Computed properties of SnPtS2Te2 (Imm2)

The starting structure is that of SnS2 (Fd-3m), with 1/2 of the Sn replaced by Pt and 1/2 of the S replaced by Te in one ordered arrangement.

How was it computed?
Structure relaxed by r2SCAN in our DFT code. Also run on that structure: N12 (VASP). Relaxed separately: PBEsol (our DFT code) and the machine-learned potential PET-OMat-S.

Computing times, on virtual CPUs of a shared AMD EPYC server
Method | k-points | One run
r2SCAN (our DFT code) | 6×6×6 | 2.6 min on 4 CPUs
r2SCAN (GPAW) | 6×6×6 | not given
PBEsol (our DFT code) | 6×6×6 | 2.2 min on 1 CPU
N12 (VASP) | 6×6×6 | not given
r2SCAN+SOC (our DFT code) | 6×6×6 | 2 min on 4 CPUs
HSE06 (our DFT code) | 6×6×6 | 86 s on 12 CPUs
PET-OMat-S | n/a | under 1 s on 1 CPU
One run is the wall time to compute the 12-atom cell from scratch, at fixed geometry with those k-points, plus any analysis of its bands, orbitals and charges, which differs between methods.

The formation energy's elemental references include the S8 molecule. N12 is a nonseparable gradient functional of the Minnesota family, fitted to molecules and solids. The density of states is a broadened average over interpolated bands, and can be 20% or more from the value at the Fermi level itself.

What does the calculation predict?
Property | r2SCAN | PBEsol | PET-OMat-S | N12
Formation energy (eV/atom) | −0.334 | −0.286 | −0.274 | n/a
Volume per atom (Å³) | 26.70 | 25.68 | 27.31 | n/a
Bulk modulus (GPa) | n/a | 32 | 30 | n/a
Density of states within 0.4 eV of E_F (states/eV per atom) | 0.17 | 0.28 | n/a | 0.24
Shear modulus (GPa) | n/a | 19 | 19 | n/a
Debye temperature from elasticity (K) | n/a | 188 | 188 | n/a

It has no band gap in r2SCAN.

What is known of its stability?
At 0 K, PBEsol finds no imaginary vibration at the zone centre.

Where are the atoms?
The crystal is orthorhombic (Imm2). Its primitive cell in POSCAR format:
SnPtS2Te2
1.0
-3.9212 3.8331 5.3284
3.9212 -3.8331 5.3284
3.9212 3.8331 -5.3284
S Sn Te Pt
4 2 4 2
Direct
0.1487 0.3861 0.7626
0.6235 0.3861 0.2374
0.1243 0.8312 0.7069
0.1243 0.4175 0.2931
0.3642 0.5989 0.2347
0.3642 0.1295 0.7653
0.6333 0.406 0.7727
0.6333 0.8606 0.2273
0.6363 0.8703 0.766
0.1044 0.8703 0.234
0.8799 0.6217 0.2582
0.3635 0.6217 0.7418